Relaxed structures: Ga5P4As

In Ga5P4As, every P atom was replaced by N or Sb. Each began in the structure of Ga5P4As, and the atoms and the lattice relaxed within its symmetry.

Ga5P4As (I-4m2), relaxed in rSCAN (VASP):
{"group": "I-4m2", "cell": {"a": 3.886, "c": 27.435}, "sites": [["As", "2c", 0, 0.5, 0.25], ["Ga", "2b", 0, 0, 0.5], ["Ga", "4e", 0, 0, 0.0988], ["Ga", "4e", 0, 0, 0.3028], ["P", "4f", 0, 0.5, 0.0494], ["P", "4f", 0, 0.5, 0.648]]}

Ga5P4As (I-4m2), relaxed in AM05 (SIESTA):
{"group": "I-4m2", "cell": {"a": 3.906, "c": 27.567}, "sites": [["As", "2c", 0, 0.5, 0.25], ["Ga", "2b", 0, 0, 0.5], ["Ga", "4e", 0, 0, 0.0985], ["Ga", "4e", 0, 0, 0.303], ["P", "4f", 0, 0.5, 0.0492], ["P", "4f", 0, 0.5, 0.6478]]}

Ga5N4As (I-4m2), relaxed in AM05 (SIESTA):
{"group": "I-4m2", "cell": {"a": 3.359, "c": 23.822}, "sites": [["As", "2c", 0, 0.5, 0.25], ["Ga", "2b", 0, 0, 0.5], ["Ga", "4e", 0, 0, 0.0894], ["Ga", "4e", 0, 0, 0.3202], ["N", "4f", 0, 0.5, 0.0448], ["N", "4f", 0, 0.5, 0.6346]]}

Ga5Sb4As (I-4m2), relaxed in rSCAN (VASP):
{"group": "I-4m2", "cell": {"a": 4.287, "c": 30.119}, "sites": [["As", "2c", 0, 0.5, 0.25], ["Ga", "2b", 0, 0, 0.5], ["Ga", "4e", 0, 0, 0.1028], ["Ga", "4e", 0, 0, 0.2944], ["Sb", "4f", 0, 0.5, 0.0514], ["Sb", "4f", 0, 0.5, 0.6542]]}

Ga5Sb4As (I-4m2), relaxed in AM05 (SIESTA):
{"group": "I-4m2", "cell": {"a": 4.304, "c": 30.268}, "sites": [["As", "2c", 0, 0.5, 0.25], ["Ga", "2b", 0, 0, 0.5], ["Ga", "4e", 0, 0, 0.1027], ["Ga", "4e", 0, 0, 0.2948], ["Sb", "4f", 0, 0.5, 0.0513], ["Sb", "4f", 0, 0.5, 0.6539]]}
